Relaxed structures: Co3TlN

In Co3TlN, the spins of the Co atoms were started parallel, alternating in sign from one plane of Co to the next, or absent. Indices refer to the conventional cell of the ordered crystal (Pm-3m). The atoms, the lattice and the sizes of the moments relaxed in each state.

Co3TlN (Pm-3m), spins ferromagnetic, relaxed in PBE (Quantum ESPRESSO):
{"group": "Pm-3m", "cell": {"a": 3.88}, "sites": [["Co", "3c", 0, 0.5, 0.5], ["N", "1b", 0.5, 0.5, 0.5], ["Tl", "1a", 0, 0, 0]]}

Co3TlN (Pm-3m), spins ferromagnetic, relaxed in PBEsol (VASP):
{"group": "Pm-3m", "cell": {"a": 3.824}, "sites": [["Co", "3c", 0, 0.5, 0.5], ["N", "1b", 0.5, 0.5, 0.5], ["Tl", "1a", 0, 0, 0]]}

Co3TlN (Pm-3m), spins ferromagnetic, relaxed in r2SCAN (GPAW):
{"group": "Pm-3m", "cell": {"a": 3.866}, "sites": [["Co", "3c", 0, 0.5, 0.5], ["N", "1b", 0.5, 0.5, 0.5], ["Tl", "1a", 0, 0, 0]]}

Co3TlN (Pm-3m), spins ferromagnetic, relaxed in vdW-DF (SIESTA):
{"group": "Pm-3m", "cell": {"a": 3.956}, "sites": [["Co", "3c", 0, 0.5, 0.5], ["N", "1b", 0.5, 0.5, 0.5], ["Tl", "1a", 0, 0, 0]]}

Co3TlN (started in Pm-3m), spins alternating (111) planes, relaxed in PBE (Quantum ESPRESSO):
{"group": "R-3m", "cell": {"a": 5.491, "c": 6.676}, "sites": [["Co", "9e", 0, 0.5, 0], ["N", "3b", 0, 0, 0.5], ["Tl", "3a", 0, 0, 0]]}

Co3TlN (started in Pm-3m), spins alternating (111) planes, relaxed in PBEsol (VASP):
{"group": "R-3m", "cell": {"a": 5.408, "c": 6.585}, "sites": [["Co", "9e", 0, 0.5, 0], ["N", "3b", 0, 0, 0.5], ["Tl", "3a", 0, 0, 0]]}

Co3TlN (started in Pm-3m), spins alternating (111) planes, relaxed in vdW-DF (SIESTA):
{"group": "R-3m", "cell": {"a": 5.601, "c": 6.809}, "sites": [["Co", "9e", 0, 0.5, 0], ["N", "3b", 0, 0, 0.5], ["Tl", "3a", 0, 0, 0]]}

Co3TlN (Pm-3m), no spin, relaxed in PBE (Quantum ESPRESSO):
{"group": "Pm-3m", "cell": {"a": 3.861}, "sites": [["Co", "3c", 0, 0.5, 0.5], ["N", "1b", 0.5, 0.5, 0.5], ["Tl", "1a", 0, 0, 0]]}

Co3TlN (Pm-3m), no spin, relaxed in PBEsol (VASP):
{"group": "Pm-3m", "cell": {"a": 3.81}, "sites": [["Co", "3c", 0, 0.5, 0.5], ["N", "1b", 0.5, 0.5, 0.5], ["Tl", "1a", 0, 0, 0]]}

Co3TlN (Pm-3m), no spin, relaxed in r2SCAN (GPAW):
{"group": "Pm-3m", "cell": {"a": 3.835}, "sites": [["Co", "3c", 0, 0.5, 0.5], ["N", "1b", 0.5, 0.5, 0.5], ["Tl", "1a", 0, 0, 0]]}

Co3TlN (Pm-3m), no spin, relaxed in vdW-DF (SIESTA):
{"group": "Pm-3m", "cell": {"a": 3.934}, "sites": [["Co", "3c", 0, 0.5, 0.5], ["N", "1b", 0.5, 0.5, 0.5], ["Tl", "1a", 0, 0, 0]]}
